Relaxed structures from a DFT study of Sb on As's site in GaAs (F-43m); neutral

They can include metastable forms, forms that only their symmetry keeps from distorting, and reference structures, such as a clean host or a free molecule. Many lattices were held, and may come from another functional.

A supercell with the defect (31 As, 32 Ga and 1 Sb atoms), relaxed in r2SCAN:
64
Lattice="0 11.3437 0 -11.3437 0 0 0 0 11.3437" pbc="T T T"
Ga -5.669 0 0.001
Ga -2.839 2.835 0.001
Ga -5.66 5.683 -0.001
Ga 0 5.674 0.001
Ga -8.508 8.504 0.001
Ga -2.848 8.495 -0.001
Sb -9.925 1.418 1.417
As -4.253 1.419 1.417
As -7.065 4.279 1.417
As -1.442 4.279 1.418
As -9.925 7.09 1.417
As -4.253 7.09 1.417
As -7.065 9.902 1.418
As -1.441 9.902 1.417
Ga -2.839 0 2.836
Ga -5.669 2.835 2.836
Ga -8.508 5.674 2.836
Ga -2.848 5.683 2.838
Ga -5.66 8.495 2.838
Ga 0 8.504 2.836
Ga -0.074 2.909 2.91
Ga -8.435 11.269 2.91
As -7.065 1.418 4.277
As -1.441 1.419 4.277
As -9.926 4.278 4.277
As -4.254 4.256 4.255
As -7.088 7.09 4.255
As -1.419 7.091 4.255
As -9.925 9.902 4.278
As -4.253 9.925 4.255
Ga 0 0 5.675
Ga -8.508 2.835 5.675
Ga -2.848 2.837 5.684
Ga -5.673 5.671 5.672
Ga -0.002 5.683 5.684
Ga -8.507 8.495 5.684
Ga -2.836 8.507 5.672
Ga -5.66 11.342 5.684
As -9.925 1.419 7.089
As -4.253 1.418 7.089
As -7.088 4.256 7.089
As -1.419 4.256 7.09
As -9.925 7.09 7.089
As -4.253 7.09 7.089
As -7.088 9.925 7.09
As -1.419 9.925 7.089
Ga -8.508 0 8.505
Ga -5.66 2.837 8.496
Ga 0 2.835 8.505
Ga -8.507 5.683 8.496
Ga -2.836 5.671 8.508
Ga -5.673 8.507 8.508
Ga -0.002 8.495 8.496
Ga -2.848 11.342 8.496
As -7.065 1.419 9.901
As -1.442 1.418 9.901
As -9.925 4.278 9.901
As -4.253 4.256 9.924
As -7.088 7.091 9.924
As -1.419 7.09 9.924
As -9.925 9.902 9.901
As -4.254 9.925 9.924
Ga -8.434 2.909 11.27
Ga -0.075 11.269 11.27

A supercell with the defect (107 As, 108 Ga and 1 Sb atoms), relaxed in r2SCAN:
216
Lattice="0 17.0155 0 -17.0155 0 0 0 0 17.0155" pbc="T T T"
Ga -11.339 0.001 0.001
Ga -2.84 2.835 0.001
Ga -11.323 5.692 -0.002
Ga -5.674 5.674 -0.001
Ga 0.001 5.676 0.001
Ga -2.837 8.51 -0.001
Ga -11.342 11.342 -0.001
Ga -14.181 14.175 0.001
Ga -8.506 14.178 -0.001
Ga -2.856 14.16 -0.001
Sb -15.598 1.418 1.418
As -9.922 1.418 1.418
As -4.258 1.418 1.418
As -12.733 4.282 1.416
As -7.09 4.255 1.418
As -1.447 4.283 1.42
As -15.598 7.093 1.418
As -9.914 7.102 1.42
As -4.267 7.102 1.416
As -12.761 9.925 1.418
As -7.09 9.926 1.418
As -1.419 9.926 1.418
As -9.913 12.749 1.416
As -4.266 12.749 1.42
As -15.598 12.757 1.418
As -12.733 15.568 1.419
As -7.09 15.596 1.418
As -1.446 15.569 1.417
Ga -2.84 0.002 2.834
Ga -11.339 2.835 2.834
Ga -5.673 2.838 2.838
Ga -14.181 5.676 2.834
Ga -8.506 5.674 2.837
Ga -2.856 5.693 2.837
Ga -11.342 8.51 2.837
Ga -5.677 8.513 2.838
Ga -0.002 8.509 2.838
Ga -14.177 11.342 2.838
Ga -8.502 11.338 2.838
Ga -2.837 11.342 2.837
Ga -11.323 14.159 2.837
Ga -5.674 14.178 2.837
Ga 0.002 14.176 2.834
Ga -8.506 17.014 2.838
Ga -0.077 2.914 2.913
Ga -14.101 16.938 2.913
As -12.733 1.416 4.283
As -7.09 1.418 4.255
As -1.446 1.419 4.282
As -15.599 4.283 4.283
As -9.924 4.254 4.255
As -4.258 4.257 4.257
As -12.761 7.091 4.255
As -7.09 7.091 4.256
As -1.421 7.093 4.257
As -15.598 9.926 4.255
As -9.924 9.925 4.256
As -4.256 9.926 4.256
As -12.759 12.758 4.257
As -7.09 12.76 4.256
As -1.419 12.76 4.255
As -15.597 15.569 4.282
As -9.922 15.594 4.257
As -4.255 15.597 4.255
Ga -11.323 -0.001 5.692
Ga -5.674 -0.001 5.673
Ga 0.002 0.002 5.676
Ga -14.181 2.835 5.676
Ga -8.506 2.837 5.673
Ga -2.856 2.837 5.692
Ga -11.343 5.672 5.672
Ga -5.674 5.674 5.674
Ga -0.001 5.693 5.692
Ga -14.178 8.51 5.673
Ga -8.508 8.508 5.673
Ga -2.838 8.51 5.674
Ga -11.341 11.342 5.674
Ga -5.672 11.344 5.673
Ga -0.001 11.342 5.673
Ga -14.179 14.16 5.692
Ga -8.506 14.178 5.674
Ga -2.836 14.179 5.672
As -15.598 1.418 7.094
As -9.913 1.42 7.103
As -4.266 1.416 7.102
As -12.761 4.254 7.091
As -7.09 4.256 7.092
As -1.421 4.257 7.093
As -15.595 7.102 7.103
As -9.926 7.09 7.09
As -4.255 7.091 7.091
As -12.76 9.925 7.091
As -7.09 9.926 7.091
As -1.42 9.926 7.091
As -15.6 12.749 7.102
As -9.925 12.761 7.091
As -4.254 12.761 7.09
As -12.759 15.594 7.093
As -7.09 15.595 7.091
As -1.419 15.597 7.091
Ga -2.837 -0.001 8.51
Ga -11.342 2.837 8.51
Ga -5.677 2.838 8.513
Ga -0.002 2.838 8.509
Ga -14.178 5.674 8.51
Ga -8.508 5.673 8.507
Ga -2.838 5.674 8.51
Ga -11.342 8.508 8.507
Ga -5.672 8.508 8.508
Ga -0.002 8.513 8.513
Ga -14.178 11.338 8.513
Ga -8.507 11.343 8.508
Ga -2.837 11.344 8.507
Ga -11.341 14.178 8.51
Ga -5.672 14.178 8.507
Ga -0.001 14.178 8.51
Ga -14.177 17.014 8.509
Ga -8.502 17.014 8.513
As -12.761 1.418 9.926
As -7.09 1.418 9.926
As -1.419 1.418 9.926
As -15.598 4.255 9.926
As -9.924 4.256 9.926
As -4.256 4.256 9.926
As -12.76 7.091 9.926
As -7.09 7.09 9.926
As -1.42 7.091 9.926
As -15.598 9.926 9.926
As -9.925 9.926 9.926
As -4.255 9.926 9.926
As -12.76 12.76 9.926
As -7.09 12.761 9.926
As -1.42 12.76 9.925
As -15.598 15.596 9.926
As -9.924 15.595 9.926
As -4.256 15.595 9.925
Ga -11.342 -0.001 11.342
Ga -14.177 2.838 11.342
Ga -8.502 2.838 11.338
Ga -2.837 2.837 11.342
Ga -11.341 5.674 11.341
Ga -5.672 5.673 11.344
Ga -0.001 5.674 11.342
Ga -14.178 8.513 11.338
Ga -8.507 8.508 11.343
Ga -2.837 8.508 11.344
Ga -11.342 11.344 11.344
Ga -5.672 11.343 11.343
Ga -0.002 11.338 11.338
Ga -14.178 14.178 11.342
Ga -8.508 14.178 11.344
Ga -2.838 14.178 11.341
Ga -5.677 17.014 11.338
Ga -0.002 17.014 11.342
As -9.914 1.416 12.75
As -4.267 1.42 12.749
As -15.6 7.102 12.75
As -15.595 12.749 12.749
As -15.598 1.418 12.758
As -12.759 4.257 12.758
As -7.09 4.256 12.76
As -1.419 4.254 12.76
As -9.925 7.091 12.761
As -4.254 7.09 12.762
As -12.76 9.926 12.76
As -7.09 9.926 12.761
As -1.42 9.925 12.76
As -9.926 12.761 12.762
As -4.255 12.76 12.761
As -12.761 15.597 12.76
As -7.09 15.595 12.76
As -1.421 15.594 12.758
Ga -14.181 0.001 14.175
Ga -8.506 -0.001 14.178
Ga -2.856 -0.001 14.159
Ga -11.323 2.837 14.159
Ga -5.674 2.837 14.178
Ga 0.001 2.835 14.175
Ga -14.178 5.692 14.159
Ga -8.505 5.674 14.177
Ga -2.836 5.672 14.179
Ga -11.341 8.51 14.177
Ga -5.672 8.508 14.178
Ga -0.001 8.51 14.178
Ga -14.178 11.342 14.178
Ga -8.508 11.344 14.178
Ga -2.838 11.342 14.177
Ga -11.343 14.179 14.179
Ga -5.674 14.178 14.177
Ga -0.001 14.159 14.159
As -12.733 1.419 15.569
As -7.09 1.418 15.597
As -1.447 1.416 15.569
As -15.596 4.282 15.569
As -9.922 4.257 15.594
As -4.256 4.254 15.597
As -12.759 7.093 15.594
As -7.09 7.091 15.596
As -1.419 7.091 15.597
As -15.598 9.925 15.597
As -9.924 9.926 15.596
As -4.256 9.925 15.596
As -12.761 12.76 15.597
As -7.09 12.76 15.596
As -1.421 12.758 15.595
As -15.599 15.568 15.569
As -9.925 15.597 15.597
As -4.257 15.594 15.595
Ga -14.102 2.913 16.938
Ga -0.077 16.939 16.937
Ga -8.506 2.838 17.013
Ga -14.177 8.509 17.013
Ga -8.502 8.513 17.014
Ga -5.677 11.339 17.014
Ga -0.002 11.342 17.013
Ga -5.673 17.014 17.013

A supercell with the defect (31 As, 32 Ga and 1 Sb atoms), relaxed in HSE06 with r2SCAN's correction to the forces for the k-mesh:
64
Lattice="0 11.3332 0 -11.3332 0 0 0 0 11.3332" pbc="T T T"
Ga -5.664 0 0.001
Ga -2.836 2.833 0.001
Ga -5.656 5.678 -0.001
Ga 0 5.669 0.001
Ga -8.5 8.497 0.001
Sb -9.916 1.417 1.416
As -4.25 1.417 1.416
As -7.06 4.273 1.417
As -1.439 4.273 1.417
As -9.916 7.084 1.416
As -4.25 7.084 1.417
As -7.061 9.894 1.417
As -1.439 9.894 1.416
Ga -2.836 0 2.833
Ga -5.664 2.833 2.833
Ga -8.501 5.669 2.833
Ga -2.845 5.677 2.835
Ga -5.656 8.489 2.835
Ga 0 8.497 2.833
Ga -0.07 2.903 2.903
Ga -8.431 11.263 2.904
As -7.06 1.417 4.272
As -1.439 1.417 4.272
As -9.916 4.273 4.272
As -4.25 4.252 4.251
As -7.081 7.083 4.251
As -1.418 7.084 4.251
As -9.916 9.894 4.273
As -4.249 9.915 4.251
Ga 0 0 5.67
Ga -8.5 2.833 5.669
Ga -2.845 2.835 5.678
Ga -5.667 5.666 5.667
Ga -0.002 5.677 5.678
Ga -8.499 8.488 5.678
Ga -2.834 8.5 5.667
Ga -5.656 11.331 5.678
As -9.916 1.417 7.083
As -4.25 1.417 7.083
As -7.082 4.252 7.082
As -1.418 4.252 7.084
As -9.916 7.084 7.083
As -4.25 7.084 7.083
As -7.081 9.915 7.084
As -1.418 9.915 7.082
Ga -8.501 0 8.497
Ga -5.656 2.834 8.489
Ga 0 2.833 8.497
Ga -8.499 5.677 8.489
Ga -2.834 5.666 8.5
Ga -5.667 8.5 8.5
Ga -0.002 8.488 8.489
Ga -2.845 11.331 8.489
As -7.06 1.417 9.894
As -1.439 1.417 9.894
As -9.916 4.273 9.894
As -4.249 4.252 9.915
As -7.082 7.084 9.915
As -1.418 7.083 9.915
As -9.916 9.894 9.894
As -4.25 9.915 9.915
Ga -8.429 2.904 11.263
Ga -2.845 8.488 11.332
Ga -0.071 11.263 11.263

A supercell with the defect (31 As, 32 Ga and 1 Sb atoms), relaxed in PBEsol with r2SCAN's correction to the forces for the k-mesh:
64
Lattice="0 11.3667 0 -11.3667 0 0 0 0 11.3667" pbc="T T T"
Ga -5.681 0 0.001
Ga -2.845 2.841 0.001
Ga -5.672 5.695 -0.001
Ga 0 5.686 0.001
Ga -8.526 8.522 0.001
Ga -2.854 8.513 -0.001
Sb -9.946 1.421 1.42
As -4.262 1.421 1.42
As -7.08 4.287 1.421
As -1.444 4.287 1.42
As -9.945 7.104 1.421
As -4.262 7.105 1.42
As -7.08 9.923 1.42
As -1.444 9.923 1.421
Ga -2.845 0 2.842
Ga -5.681 2.841 2.842
Ga -8.526 5.686 2.842
Ga -2.854 5.695 2.844
Ga -5.672 8.513 2.844
Ga 0 8.522 2.842
Ga -0.074 2.914 2.915
Ga -8.453 11.293 2.915
As -7.08 1.421 4.286
As -1.444 1.421 4.286
As -9.945 4.286 4.286
As -4.263 4.264 4.264
As -7.102 7.104 4.264
As -1.422 7.105 4.263
As -9.946 9.923 4.286
As -4.261 9.945 4.263
Ga 0 0 5.686
Ga -8.526 2.841 5.686
Ga -2.854 2.843 5.695
Ga -5.684 5.683 5.684
Ga -0.002 5.695 5.695
Ga -8.524 8.513 5.695
Ga -2.842 8.525 5.683
Ga -5.672 11.365 5.695
As -9.945 1.421 7.104
As -4.262 1.421 7.104
As -7.102 4.264 7.103
As -1.422 4.264 7.104
As -9.945 7.104 7.104
As -4.262 7.105 7.104
As -7.102 9.945 7.104
As -1.422 9.945 7.103
Ga -8.526 0 8.523
Ga -5.672 2.843 8.514
Ga 0 2.841 8.523
Ga -8.524 5.694 8.514
Ga -2.842 5.683 8.526
Ga -5.684 8.525 8.526
Ga -0.002 8.513 8.513
Ga -2.854 11.365 8.513
As -7.08 1.421 9.922
As -1.444 1.422 9.922
As -9.946 4.286 9.922
As -4.262 4.264 9.944
As -7.102 7.105 9.944
As -1.422 7.104 9.944
As -9.945 9.922 9.922
As -4.263 9.945 9.944
Ga -8.452 2.915 11.294
Ga -0.074 11.293 11.293
